Relaxed structures: BaAg2SiSe2Te2

In BaAg2SiSe2Te2, every Ag atom was replaced by Cu or Au. Each began in the structure of BaAg2SiSe2Te2, and the atoms and the lattice relaxed within its symmetry.

BaAg2SiSe2Te2 (C2), relaxed in HSE06 (our DFT code):
{"group": "C2", "cell": {"a": 10.226, "b": 8.576, "c": 7.278, "beta": 132.07}, "sites": [["Ag", "2a", 0, 0.3749, 0], ["Ag", "2a", 0, 0.9799, 0], ["Ba", "2b", 0, 0.6708, 0.5], ["Se", "4c", 0.1771, 0.0047, 0.4841], ["Si", "2b", 0, 0.1511, 0.5], ["Te", "4c", 0.1941, 0.3211, 0.8791]]}

BaAg2SiSe2Te2 (C2), relaxed in LDA (VASP):
{"group": "C2", "cell": {"a": 9.8, "b": 8.269, "c": 7.181, "beta": 132.86}, "sites": [["Ag", "2a", 0, 0.6323, 0], ["Ag", "2a", 0, 0.9806, 0], ["Ba", "2b", 0, 0.8375, 0.5], ["Se", "4c", 0.1969, 0.5047, 0.5094], ["Si", "2b", 0, 0.3515, 0.5], ["Te", "4c", 0.1859, 0.1802, 0.8953]]}

BaAg2SiSe2Te2 (C2), relaxed in r2SCAN+D3(BJ)-ATM (our DFT code):
{"group": "C2", "cell": {"a": 10.067, "b": 8.454, "c": 7.291, "beta": 132.36}, "sites": [["Ag", "2a", 0, 0.0076, 0], ["Ag", "2a", 0, 0.3657, 0], ["Ba", "2b", 0, 0.6662, 0.5], ["Se", "4c", 0.1815, 0.0011, 0.4871], ["Si", "2b", 0, 0.1494, 0.5], ["Te", "4c", 0.201, 0.3186, 0.885]]}

BaCu2SiSe2Te2 (C2), relaxed in PBEsol (our DFT code):
{"group": "C2", "cell": {"a": 9.29, "b": 8.814, "c": 6.339, "beta": 125.96}, "sites": [["Ba", "2b", 0, 0.709, 0.5], ["Cu", "2a", 0, 0.196, 0], ["Cu", "2a", 0, 0.9167, 0], ["Se", "4c", 0.1645, 0.0423, 0.4246], ["Si", "2b", 0, 0.1961, 0.5], ["Te", "4c", 0.1853, 0.3629, 0.8977]]}

BaCu2SiSe2Te2 (C2), relaxed in r2SCAN (our DFT code):
{"group": "C2", "cell": {"a": 9.453, "b": 8.924, "c": 6.505, "beta": 126.43}, "sites": [["Ba", "2b", 0, 0.7064, 0.5], ["Cu", "2a", 0, 0.2006, 0], ["Cu", "2a", 0, 0.9242, 0], ["Se", "4c", 0.1604, 0.0446, 0.4229], ["Si", "2b", 0, 0.1939, 0.5], ["Te", "4c", 0.1854, 0.357, 0.8922]]}

BaCu2SiSe2Te2 (C2), relaxed in r2SCAN+D3(BJ)-ATM (our DFT code):
{"group": "C2", "cell": {"a": 9.424, "b": 8.834, "c": 6.459, "beta": 126.52}, "sites": [["Ba", "2b", 0, 0.7065, 0.5], ["Cu", "2a", 0, 0.2006, 0], ["Cu", "2a", 0, 0.9211, 0], ["Se", "4c", 0.1619, 0.0439, 0.4251], ["Si", "2b", 0, 0.1944, 0.5], ["Te", "4c", 0.1857, 0.359, 0.8945]]}

BaCu2SiSe2Te2 (C2), relaxed in HSE12s (our DFT code):
{"group": "C2", "cell": {"a": 9.59, "b": 8.895, "c": 6.566, "beta": 127.07}, "sites": [["Ba", "2b", 0, 0.7038, 0.5], ["Cu", "2a", 0, 0.2074, 0], ["Cu", "2a", 0, 0.9212, 0], ["Se", "4c", 0.1592, 0.0461, 0.4246], ["Si", "2b", 0, 0.192, 0.5], ["Te", "4c", 0.1856, 0.3559, 0.887]]}

BaAu2SiSe2Te2 (C2), relaxed in PBEsol (our DFT code):
{"group": "C2", "cell": {"a": 10.222, "b": 8.518, "c": 6.907, "beta": 129.71}, "sites": [["Au", "2a", 0, 0.007, 0], ["Au", "2a", 0, 0.3455, 0], ["Ba", "2b", 0, 0.6694, 0.5], ["Se", "4c", 0.1701, 0.9994, 0.4639], ["Si", "2b", 0, 0.1514, 0.5], ["Te", "4c", 0.1936, 0.3282, 0.8792]]}

BaAu2SiSe2Te2 (C2), relaxed in r2SCAN (our DFT code):
{"group": "C2", "cell": {"a": 10.669, "b": 8.594, "c": 6.887, "beta": 128.47}, "sites": [["Au", "2a", 0, 0.0006, 0], ["Au", "2a", 0, 0.3442, 0], ["Ba", "2b", 0, 0.6724, 0.5], ["Se", "4c", 0.1599, 0.0019, 0.4566], ["Si", "2b", 0, 0.1521, 0.5], ["Te", "4c", 0.1832, 0.3277, 0.8721]]}

BaAu2SiSe2Te2 (C2), relaxed in LDA (VASP) (doubtful: it relaxed to a cell whose proportions differ from the given one's by over 8%):
{"group": "C2", "cell": {"a": 9.968, "b": 8.473, "c": 6.943, "beta": 130.83}, "sites": [["Au", "2a", 0, 0.0128, 0], ["Au", "2a", 0, 0.3467, 0], ["Ba", "2b", 0, 0.6673, 0.5], ["Se", "4c", 0.1759, 0.9981, 0.469], ["Si", "2b", 0, 0.1505, 0.5], ["Te", "4c", 0.1998, 0.3274, 0.8845]]}

BaAu2SiSe2Te2 (C2), relaxed in r2SCAN+D3(BJ)-ATM (our DFT code):
{"group": "C2", "cell": {"a": 10.512, "b": 8.533, "c": 6.887, "beta": 128.86}, "sites": [["Au", "2a", 0, 0.0012, 0], ["Au", "2a", 0, 0.3463, 0], ["Ba", "2b", 0, 0.671, 0.5], ["Se", "4c", 0.1637, 0.0016, 0.4597], ["Si", "2b", 0, 0.1519, 0.5], ["Te", "4c", 0.1867, 0.3274, 0.8748]]}

BaAu2SiSe2Te2 (C2), relaxed in HSE12s (our DFT code):
{"group": "C2", "cell": {"a": 10.8, "b": 8.571, "c": 6.867, "beta": 128.37}, "sites": [["Au", "2a", 0, 0.3467, 0], ["Au", "2a", 0, 0.9964, 0], ["Ba", "2b", 0, 0.6744, 0.5], ["Se", "4c", 0.1563, 0.0014, 0.4559], ["Si", "2b", 0, 0.152, 0.5], ["Te", "4c", 0.1791, 0.3281, 0.8689]]}

BaAu2SiSe2Te2 (C2), held on the lattice of BaAg2SiSe2Te2, relaxed in HSE06 (our DFT code):
{"group": "C2", "cell": {"a": 10.22, "b": 8.583, "c": 7.282, "beta": 132.15}, "sites": [["Au", "2a", 0, 0.005, 0], ["Au", "2a", 0, 0.3425, 0], ["Ba", "2b", 0, 0.6708, 0.5], ["Se", "4c", 0.1663, 0.0031, 0.4609], ["Si", "2b", 0, 0.1521, 0.5], ["Te", "4c", 0.1901, 0.3259, 0.8771]]}

BaAu2SiSe2Te2 (C2), held on the lattice of BaAg2SiSe2Te2, relaxed in PBEsol (our DFT code):
{"group": "C2", "cell": {"a": 9.948, "b": 8.379, "c": 7.22, "beta": 132.55}, "sites": [["Au", "2a", 0, 0.0119, 0], ["Au", "2a", 0, 0.3486, 0], ["Ba", "2b", 0, 0.6677, 0.5], ["Se", "4c", 0.1762, 0.9983, 0.469], ["Si", "2b", 0, 0.1507, 0.5], ["Te", "4c", 0.2011, 0.3265, 0.8873]]}

BaAu2SiSe2Te2 (C2), held on the lattice of BaAg2SiSe2Te2, relaxed in r2SCAN (our DFT code):
{"group": "C2", "cell": {"a": 10.162, "b": 8.551, "c": 7.281, "beta": 131.91}, "sites": [["Au", "2a", 0, 0.0075, 0], ["Au", "2a", 0, 0.3415, 0], ["Ba", "2b", 0, 0.6703, 0.5], ["Se", "4c", 0.168, 0.0027, 0.4609], ["Si", "2b", 0, 0.1519, 0.5], ["Te", "4c", 0.1927, 0.3259, 0.8788]]}

BaAu2SiSe2Te2 (C2), held on the lattice of BaAg2SiSe2Te2, relaxed in r2SCAN+D3(BJ)-ATM (our DFT code):
{"group": "C2", "cell": {"a": 10.067, "b": 8.454, "c": 7.291, "beta": 132.35}, "sites": [["Au", "2a", 0, 0.0074, 0], ["Au", "2a", 0, 0.3444, 0], ["Ba", "2b", 0, 0.6697, 0.5], ["Se", "4c", 0.1718, 0.0022, 0.4655], ["Si", "2b", 0, 0.1517, 0.5], ["Te", "4c", 0.196, 0.3255, 0.8822]]}

BaAu2SiSe2Te2 (C2), held on the lattice of BaAg2SiSe2Te2, relaxed in HSE12s (our DFT code):
{"group": "C2", "cell": {"a": 10.181, "b": 8.652, "c": 7.386, "beta": 133.49}, "sites": [["Au", "2a", 0, 0.6593, 0], ["Au", "2a", 0, 0.9948, 0], ["Ba", "2b", 0, 0.8291, 0.5], ["Se", "4c", 0.2026, 0.4954, 0.5345], ["Si", "2b", 0, 0.348, 0.5], ["Te", "4c", 0.1876, 0.1748, 0.8788]]}
